Au5ScS4 (P-1)

This crystal was modelled from Au5BiS4 (P-1) by replacing Bi by As, then replacing As by Sc.

Structure relaxed by r2SCAN in the program VASP. Also run on that structure: G0W0@HSE06 (VASP). Relaxed separately: PBEsol (GPAW).

Computing times, on virtual CPUs of a shared Intel Xeon server
Method | k-points | One run
r2SCAN (VASP) | 9×5×5 | not given
PBEsol (GPAW) | 9×5×5 | 3.9 min on 8 CPUs
HSE06 (VASP) | 5×3×3 | not given
G0W0@HSE06 (VASP) | 4×2×2 | not given
evGW0@r2SCAN (VASP) | 4×2×2 | not given
One run is the wall time to compute the 10-atom cell from scratch, at fixed geometry with those k-points, plus any analysis of its bands, orbitals and charges, which differs between methods.

The G0W0@HSE06 gap is rough, as its basis and k-mesh aren't fully converged. The formation energy's elemental references include the S8 molecule.

Property | Method and value
Band gap (eV) | r2SCAN gives 0.30, G0W0@HSE06 gives 0.86, PBEsol gives 0.00
Formation energy (eV/atom) | r2SCAN gives −0.500, PBEsol gives −0.379
Volume per atom (Å³) | r2SCAN gives 21.13, PBEsol gives 20.36
Harmonic-mean electron mass (m_e) | r2SCAN gives 0.326

In r2SCAN the gap is indirect; the valence edge is mainly Au d and S p. The self-consistent evGW0@r2SCAN in the program VASP gives a band gap of 0.94 eV.

At 0 K, the machine-learned potential PET-MAD-S 1.6 finds no imaginary vibration in a supercell of 20 atoms.

The crystal is triclinic (P-1). Its primitive cell in fractional coordinates:
a, b, c = 4.052, 7.601, 7.207 Å; α, β, γ = 106.27°, 92.69°, 95.91°
S 0.1127 0.2244 0.7892
S 0.8873 0.7756 0.2108
S 0.4628 0.8209 0.7889
S 0.5372 0.1791 0.2111
Au 0 0.5 0
Au 0.2316 0.8144 0.4874
Au 0.7684 0.1856 0.5126
Au 0.4646 0.4968 0.7008
Au 0.5354 0.5032 0.2992
Sc 0 0 0

Sc has 6 S at 2.60 to 2.71 Å.